Relaxed structures: MgZn2SSe2

In MgZn2SSe2, a fraction x of the Mg atoms was replaced by Cd. Every composition used one cell of 12 atoms with 2 of these sites, and the atoms and the lattice relaxed.

MgZn2SSe2 (Cm), relaxed in HSE06 (our DFT code):
{"group": "Cm", "cell": {"a": 13.358, "b": 4.012, "c": 5.694, "beta": 115.06}, "sites": [["Mg", "2a", 0.4937, 0.5, 0.9854], ["S", "2a", 0.3289, 0.5, 0.5704], ["Se", "2a", 0.1724, 0, 0.9169], ["Se", "2a", 0.4995, 0, 0.2662], ["Zn", "2a", 0.1739, 0.5, 0.6658], ["Zn", "2a", 0.3316, 0, 0.3452]]}

MgZn2SSe2 (Cm), relaxed in PBEsol (our DFT code):
{"group": "Cm", "cell": {"a": 13.241, "b": 3.969, "c": 5.648, "beta": 115.03}, "sites": [["Mg", "2a", 0.4934, 0.5, 0.9843], ["S", "2a", 0.3275, 0.5, 0.5666], ["Se", "2a", 0.1736, 0, 0.9167], ["Se", "2a", 0.4998, 0, 0.2707], ["Zn", "2a", 0.1745, 0.5, 0.6662], ["Zn", "2a", 0.3313, 0, 0.3454]]}

MgZn2SSe2 (started in Cm), relaxed in WC (SIESTA):
12
Lattice="-2.416 4.0086 5.1577 -2.4155 -4.0081 5.1575 6.6836 -2.0045 0.0189" pbc="T T T"
Mg 0.053 0.001 0.08
Zn 3.539 -0.002 1.735
S 1.253 0.001 2.236
Zn 0.677 -2.003 3.381
Se -1.762 -2.003 3.769
Se -1.762 2.005 3.769
Mg -2.363 0.001 5.237
Se 1.756 -2.006 5.598
Se 1.755 2.003 5.598
Zn 1.123 -0.002 6.893
S -1.163 0.001 7.394
Zn -1.739 -2.003 8.539

MgCdZn4S2Se4 (P1), relaxed in r2SCAN (our DFT code):
12
Lattice="-2.4226 4.0041 5.1692 -2.4224 -4.004 5.1692 6.6855 -2.0022 0.0111" pbc="T T T"
Cd 0.038 0.002 0.073
Zn 3.55 0.008 1.737
S 1.288 0.003 2.288
Zn 0.684 -2.007 3.397
Se -1.748 -1.95 3.74
Se -1.752 1.949 3.749
Mg -2.378 -0.003 5.257
Se 1.751 -2.006 5.612
Se 1.683 2.006 5.612
Zn 1.115 -0.007 6.897
S -1.172 -0.003 7.404
Zn -1.753 -1.997 8.554

MgCdZn4S2Se4 (P1), relaxed in WC (SIESTA):
12
Lattice="-2.4289 4.0138 5.1895 -2.4276 -4.0133 5.1897 6.7096 -2.0078 0.015" pbc="T T T"
Cd 0.049 0.001 0.076
Zn 3.554 0.005 1.741
S 1.283 0.001 2.286
Zn 0.687 -2.01 3.407
Se -1.756 -1.958 3.76
Se -1.759 1.959 3.763
Mg -2.382 -0.001 5.29
Se 1.758 -2.009 5.633
Se 1.71 2.007 5.633
Zn 1.117 -0.007 6.93
S -1.171 -0.001 7.444
Zn -1.749 -2.003 8.588

CdZn2SSe2 (Cm), relaxed in HSE06 (our DFT code):
{"group": "Cm", "cell": {"a": 13.5, "b": 4.045, "c": 5.767, "beta": 115.01}, "sites": [["Cd", "2a", 0.0054, 0, 0.0158], ["S", "2a", 0.1754, 0, 0.4401], ["Se", "2a", 0.0005, 0.5, 0.7197], ["Se", "2a", 0.3235, 0.5, 0.0852], ["Zn", "2a", 0.1699, 0.5, 0.6557], ["Zn", "2a", 0.3253, 0, 0.3334]]}

CdZn2SSe2 (started in Cm), relaxed in WC (SIESTA):
12
Lattice="-2.4384 4.0288 5.2115 -2.4379 -4.0283 5.2113 6.7328 -2.0147 0.0131" pbc="T T T"
Cd 0.041 0.001 0.094
Zn 3.559 -0.001 1.744
S 1.286 0 2.299
Zn 0.692 -2.014 3.415
Se -1.751 -2.013 3.75
Se -1.751 2.015 3.751
Cd -2.397 0.001 5.306
Se 1.714 -2.015 5.66
Se 1.714 2.013 5.66
Zn 1.121 -0.001 6.955
S -1.152 0 7.511
Zn -1.746 -2.014 8.627
